Relaxed structures: Pt4AuCu

One point defect at a time was put into Pt4AuCu: Cu vacancy; Au-on-Pt antisite (next to 4 Cu and 8 Pt); Au vacancy. The perfect cell has 24 atoms. Its lattice was held, and the atoms relaxed.

Pt4AuCu (P4/mmm), relaxed in PBEsol:
{"group": "P4/mmm", "cell": {"a": 2.762, "c": 11.601}, "sites": [["Au", "1d", 0.5, 0.5, 0.5], ["Cu", "1a", 0, 0, 0], ["Pt", "2g", 0, 0, 0.3205], ["Pt", "2h", 0.5, 0.5, 0.1507]]}

A neutral Cu vacancy in Pt4AuCu (P4/mmm), 24-atom cell, relaxed in r2SCAN:
{"group": "I4/mmm", "cell": {"a": 5.542, "c": 23.498}, "sites": [["Au", "8f", 0.25, 0.25, 0.25], ["Cu", "2b", 0, 0, 0.5], ["Cu", "4c", 0, 0.5, 0], ["Pt", "4e", 0, 0, 0.1586], ["Pt", "4e", 0, 0, 0.3403], ["Pt", "8g", 0, 0.5, 0.1581], ["Pt", "16m", 0.2469, 0.2469, 0.073]]}

A neutral Cu vacancy in Pt4AuCu (P4/mmm), 24-atom cell, relaxed in PBEsol:
{"group": "I4/mmm", "cell": {"a": 5.525, "c": 23.201}, "sites": [["Au", "8f", 0.25, 0.25, 0.25], ["Cu", "2b", 0, 0, 0.5], ["Cu", "4c", 0, 0.5, 0], ["Pt", "4e", 0, 0, 0.159], ["Pt", "4e", 0, 0, 0.3404], ["Pt", "8g", 0, 0.5, 0.1585], ["Pt", "16m", 0.2468, 0.2468, 0.0733]]}

A neutral Au-on-Pt antisite (next to 4 Cu and 8 Pt) in Pt4AuCu (P4/mmm), 24-atom cell, relaxed in r2SCAN:
{"group": "I4mm", "cell": {"a": 5.542, "c": 23.498}, "sites": [["Au", "2a", 0, 0, 0.0009], ["Au", "2a", 0, 0, 0.322], ["Au", "2a", 0, 0, 0.4998], ["Au", "4b", 0, 0.5, 0.0002], ["Cu", "8c", 0.2438, 0.2438, 0.7495], ["Pt", "2a", 0, 0, 0.1762], ["Pt", "2a", 0, 0, 0.6732], ["Pt", "2a", 0, 0, 0.8266], ["Pt", "4b", 0, 0.5, 0.175], ["Pt", "4b", 0, 0.5, 0.3253], ["Pt", "8c", 0.2493, 0.2493, 0.09], ["Pt", "8c", 0.2495, 0.2495, 0.9106]]}

A neutral Au-on-Pt antisite (next to 4 Cu and 8 Pt) in Pt4AuCu (P4/mmm), 24-atom cell, relaxed in PBEsol:
{"group": "I4mm", "cell": {"a": 5.525, "c": 23.201}, "sites": [["Au", "2a", 0, 0, 0.0007], ["Au", "2a", 0, 0, 0.3226], ["Au", "2a", 0, 0, 0.4999], ["Au", "4b", 0, 0.5, 0.0002], ["Cu", "8c", 0.2445, 0.2445, 0.7495], ["Pt", "2a", 0, 0, 0.1756], ["Pt", "2a", 0, 0, 0.673], ["Pt", "2a", 0, 0, 0.8267], ["Pt", "4b", 0, 0.5, 0.1746], ["Pt", "4b", 0, 0.5, 0.3256], ["Pt", "8c", 0.2494, 0.2494, 0.0897], ["Pt", "8c", 0.2496, 0.2496, 0.9109]]}

A neutral Au vacancy in Pt4AuCu (P4/mmm), 24-atom cell, relaxed in r2SCAN:
{"group": "I4/mmm", "cell": {"a": 5.542, "c": 23.498}, "sites": [["Au", "2a", 0, 0, 0], ["Au", "4c", 0, 0.5, 0], ["Cu", "8f", 0.25, 0.25, 0.25], ["Pt", "4e", 0, 0, 0.175], ["Pt", "4e", 0, 0, 0.3265], ["Pt", "8g", 0, 0.5, 0.1729], ["Pt", "16m", 0.247, 0.247, 0.4123]]}

A neutral Au vacancy in Pt4AuCu (P4/mmm), 24-atom cell, relaxed in PBEsol:
{"group": "I4/mmm", "cell": {"a": 5.525, "c": 23.201}, "sites": [["Au", "2a", 0, 0, 0], ["Au", "4c", 0, 0.5, 0], ["Cu", "8f", 0.25, 0.25, 0.25], ["Pt", "4e", 0, 0, 0.1744], ["Pt", "4e", 0, 0, 0.3269], ["Pt", "8g", 0, 0.5, 0.1726], ["Pt", "16m", 0.2471, 0.2471, 0.4125]]}
